Relaxed structures: Nb3N

Films of Nb3N were cut with (001) or (100) faces. Each has the bulk's composition, and bare surfaces. The in-plane lattice was held at the bulk's, and all atoms relaxed.

Nb3N (Pnma), relaxed in r2SCAN+SOC:
{"group": "Pnma", "cell": {"a": 5.52, "b": 8.016, "c": 5.469}, "sites": [["N", "4a", 0, 0, 0], ["Nb", "4c", 0.0715, 0.25, 0.1327], ["Nb", "8d", 0.1641, 0.0731, 0.658]]}

The (001) surface of Nb3N (Pnma), 8.1 Å film, relaxed in r2SCAN:
24
Lattice="5.5197 0 0 0 8.0159 0 0 0 20.1256" pbc="T T F"
Nb 0.973 0.749 6.687
Nb 0.973 3.259 6.687
Nb 1.995 6.012 6.977
N 2.786 4.05 7.302
N 2.786 7.974 7.302
Nb 3.264 2.004 7.857
Nb 4.634 4.603 8.128
Nb 4.634 7.42 8.128
Nb 0.494 2.004 9.312
Nb 1.854 4.623 9.309
Nb 1.854 7.401 9.309
N 0 0 10.063
N 0 4.008 10.063
Nb 3.666 0.615 10.816
Nb 3.666 3.393 10.816
Nb 5.025 6.012 10.814
Nb 0.886 0.596 11.997
Nb 0.886 3.412 11.997
Nb 2.256 6.012 12.268
N 2.734 0.042 12.823
N 2.734 3.966 12.823
Nb 3.525 2.004 13.148
Nb 4.547 4.757 13.439
Nb 4.547 7.267 13.439

The (001) surface of Nb3N (Pnma), 8.1 Å film, relaxed in PBEsol:
24
Lattice="5.4887 0 0 0 7.9462 0 0 0 20.1256" pbc="T T F"
Nb 0.969 0.738 6.719
Nb 0.969 3.235 6.719
Nb 2.003 5.96 6.994
N 2.774 4.009 7.317
N 2.774 7.91 7.317
Nb 3.242 1.987 7.886
Nb 4.602 4.57 8.154
Nb 4.602 7.349 8.154
Nb 0.484 1.987 9.315
Nb 1.844 4.584 9.315
Nb 1.844 7.335 9.315
N 0 0 10.063
N 0 3.973 10.063
Nb 3.644 0.611 10.81
Nb 3.644 3.362 10.81
Nb 5.005 5.96 10.81
Nb 0.887 0.597 11.971
Nb 0.887 3.376 11.971
Nb 2.247 5.96 12.24
N 2.714 0.036 12.809
N 2.714 3.937 12.809
Nb 3.486 1.987 13.132
Nb 4.519 4.711 13.406
Nb 4.519 7.208 13.406

The (001) surface of Nb3N (Pnma), 8.1 Å film, relaxed in r2SCAN+SOC:
24
Lattice="5.5199 0 0 0 8.0167 0 0 0 20.1256" pbc="T T F"
Nb 0.974 0.748 6.687
Nb 0.974 3.26 6.687
Nb 1.991 6.013 6.978
N 2.786 4.051 7.302
N 2.786 7.974 7.302
Nb 3.263 2.004 7.858
Nb 4.634 4.604 8.129
Nb 4.634 7.421 8.129
Nb 0.498 2.004 9.315
Nb 1.855 4.623 9.309
Nb 1.855 7.402 9.309
N 0 0 10.063
N 0 4.008 10.063
Nb 3.665 0.614 10.816
Nb 3.665 3.394 10.816
Nb 5.022 6.013 10.81
Nb 0.886 0.596 11.997
Nb 0.886 3.413 11.997
Nb 2.257 6.013 12.267
N 2.733 0.043 12.824
N 2.733 3.966 12.824
Nb 3.529 2.004 13.148
Nb 4.546 4.757 13.439
Nb 4.546 7.268 13.439

The (100) surface of Nb3N (Pnma), 8.2 Å film, relaxed in r2SCAN+SOC:
24
Lattice="8.0167 0 0 0 5.4695 0 0 0 20.2917" pbc="T T F"
Nb 0.711 3.7 6.729
Nb 3.297 3.7 6.729
Nb 2.004 0.882 7.168
N 4.043 0.094 7.321
N 7.982 0.094 7.321
Nb 6.013 4.793 7.86
Nb 4.564 1.905 8.25
Nb 7.462 1.905 8.25
Nb 0.584 4.61 9.246
Nb 3.425 4.61 9.246
Nb 2.004 1.981 9.705
N 0 2.735 10.146
N 4.008 2.735 10.146
Nb 6.013 3.488 10.587
Nb 4.592 0.86 11.046
Nb 7.433 0.86 11.046
Nb 0.555 3.565 12.042
Nb 3.453 3.565 12.042
Nb 2.004 0.676 12.432
N 0.035 5.375 12.97
N 3.974 5.375 12.97
Nb 6.013 4.587 13.124
Nb 4.719 1.77 13.563
Nb 7.306 1.77 13.563
